Crystal record: ZnMoPt6 (P4/mmm)

This crystal was derived from MgMoPt6 (P4/mmm) by replacing Mg by Zn.

The geometry is from r2SCAN (our DFT code, 500 eV cutoff) under symmetry constraints. Values from PBEsol (our DFT code) follow a separate relaxation.

Computing times, on virtual CPUs of a shared AMD EPYC server
Method | k-points | One run
r2SCAN (our DFT code) | 10×10×5 | 64 s on 1 CPU
PBEsol (our DFT code) | 10×10×5 | 41 s on 1 CPU
TPSS (VASP) | 10×10×5 | not given
HSE06 (our DFT code) | 8×8×4 | 58 s on 6 CPUs
HSE12 (our DFT code) | 8×8×4 | 56 s on 6 CPUs
One run is the wall time to compute the 8-atom cell from scratch, at fixed geometry with those k-points, plus any analysis of its bands, orbitals and charges, which differs between methods.

The resistivity is only the part that phonons cause in a perfect, ordered crystal, by the Boltzmann equation with harmonic phonons and no thermal expansion. In tests, half of 74 compounds measured 1.1 to 2 times r2SCAN's value, or 1.2 to 2.1 times PBEsol's, in part from their defects. A quarter measured more, carbides often several times as much, and a few about a third less than was computed. Spin-orbit coupling is left out, and can matter with Pt: in tests with Ta, W, Re, Ir and Pt, leaving it out put the resistivity 4 to 36% low. The mean over directions is the inverse of the mean conductivity, and is near a polycrystal's value.

The crystal is tetragonal (P4/mmm). Its primitive cell in extended XYZ format, in Å:
8
Lattice="3.9226 0 0 0 3.9226 0 0 0 7.7986" pbc="T T T"
Zn 0 0 0
Mo 0 0 3.899
Pt 1.961 1.961 0
Pt 1.961 1.961 3.899
Pt 0 1.961 1.98
Pt 0 1.961 5.818
Pt 1.961 0 1.98
Pt 1.961 0 5.818

At 0 K, r2SCAN finds no imaginary vibration in a supercell of 144 atoms.

Formation energy (eV/atom): r2SCAN gives −0.357, PBEsol gives −0.346
Volume per atom (Å³): r2SCAN gives 15.00, PBEsol gives 14.76
Resistivity from phonons at 300 K (mean over directions), in μΩ cm: r2SCAN gives 31.2, PBEsol gives 27.1
Bulk modulus (GPa): PBEsol gives 267

It has no band gap in r2SCAN, and the states at the Fermi level are mainly Pt d and Mo d. It has none in HSE06 or HSE12 either.